Relaxed structures: HfZrCN

One point defect at a time was put into strained HfZrCN: N-on-C antisite; Zr-on-Hf antisite. The perfect cell has 28 atoms. Its lattice was held, and the atoms relaxed.

HfZrCN (R3m), under +2% of biaxial strain in the (0001) plane, relaxed in PBE (VASP):
{"group": "R3m", "cell": {"a": 3.335, "c": 15.852}, "sites": [["C", "3a", 0, 0, 0.9984], ["Hf", "3a", 0, 0, 0.2509], ["N", "3a", 0, 0, 0.5018], ["Zr", "3a", 0, 0, 0.7489]]}

A neutral N-on-C antisite in HfZrCN (R3m), under +2% of biaxial strain in the (0001) plane, 28-atom cell, relaxed in PBE (VASP):
{"group": "R3", "cell": {"a": 8.823, "c": 15.852}, "sites": [["C", "9b", 0.0485, 0.2395, 0.8112], ["C", "9b", 0.1424, 0.7152, 0.1444], ["Hf", "3a", 0, 0, 0.8915], ["Hf", "9b", 0.0478, 0.2382, 0.5586], ["Hf", "9b", 0.1407, 0.7141, 0.8923], ["N", "3a", 0, 0, 0.1458], ["N", "3a", 0, 0, 0.6409], ["N", "9b", 0.0461, 0.2371, 0.3074], ["N", "9b", 0.1417, 0.7127, 0.641], ["Zr", "3a", 0, 0, 0.3944], ["Zr", "9b", 0.0472, 0.2399, 0.0602], ["Zr", "9b", 0.1429, 0.7144, 0.394]]}

A neutral Zr-on-Hf antisite in HfZrCN (R3m), under +2% of biaxial strain in the (0001) plane, 28-atom cell, relaxed in PBE (VASP):
{"group": "R3", "cell": {"a": 8.823, "c": 15.852}, "sites": [["C", "3a", 0, 0, 0.0015], ["C", "9b", 0.0481, 0.2399, 0.6677], ["C", "9b", 0.1429, 0.7141, 0.0016], ["Hf", "9b", 0.0477, 0.2382, 0.4158], ["Hf", "9b", 0.1426, 0.714, 0.7492], ["N", "3a", 0, 0, 0.4982], ["N", "9b", 0.0473, 0.2379, 0.1648], ["N", "9b", 0.14, 0.7149, 0.4989], ["Zr", "3a", 0, 0, 0.2511], ["Zr", "3a", 0, 0, 0.7494], ["Zr", "9b", 0.0475, 0.2381, 0.9176], ["Zr", "9b", 0.1427, 0.7141, 0.2511]]}
